Crystal record: Nb6GaAl (P-6m2)

This crystal was derived from Zr6GaAl (P-6m2) by replacing Zr by Nb.

Method
Structure relaxed by r2SCAN in the program VASP. Relaxed separately: PBEsol (VASP) and the machine-learned potential MACE-MPA-0.

Computing times, on virtual CPUs of a shared Intel Xeon server
Method | k-points | One run
r2SCAN (VASP) | 8×8×8 | 2.8 min on 2 CPUs
PBEsol (VASP) | 8×8×8 | 2.7 min on 1 CPU
v2-sregTM (VASP) | 8×8×8 | 2.8 min on 2 CPUs
MACE-MPA-0 | n/a | under 1 s on 1 CPU
One run is the wall time to compute the 8-atom cell from scratch, at fixed geometry with those k-points, plus any analysis of its bands, orbitals and charges, which differs between methods.

A machine-learned potential finds that this structure, once disturbed, distorts and gains at least 104 meV per atom. The density of states is a broadened average over interpolated bands, and can be 20% or more from the value at the Fermi level itself.

Properties
Property | r2SCAN | PBEsol | MACE-MPA-0
Formation energy (eV/atom) | −0.106 | −0.077 | −0.135
Volume per atom (Å³) | 17.40 | 16.97 | 17.41
Density of states at E_F (states/eV per atom) | 1.27 | 1.35 | n/a

It has no band gap in r2SCAN, and the states at the Fermi level are mainly Nb d.

Stability
At 0 K, MACE-MPA-0 finds it unstable, with imaginary vibration at the zone centre (down to 27i cm⁻¹).

Structure
The crystal is hexagonal (P-6m2). Its primitive cell in POSCAR format:
Nb6GaAl
1.0
5.8168 0 0
-2.9084 5.0375 0
0 0 4.7516
Al Ga Nb
1 1 6
Direct
0.3333 0.6667 0.5
0 0 0
0.5002 0.4998 0
0.9995 0.4998 0
0.5002 0.0005 0
0.8309 0.1691 0.5
0.3381 0.1691 0.5
0.8309 0.6619 0.5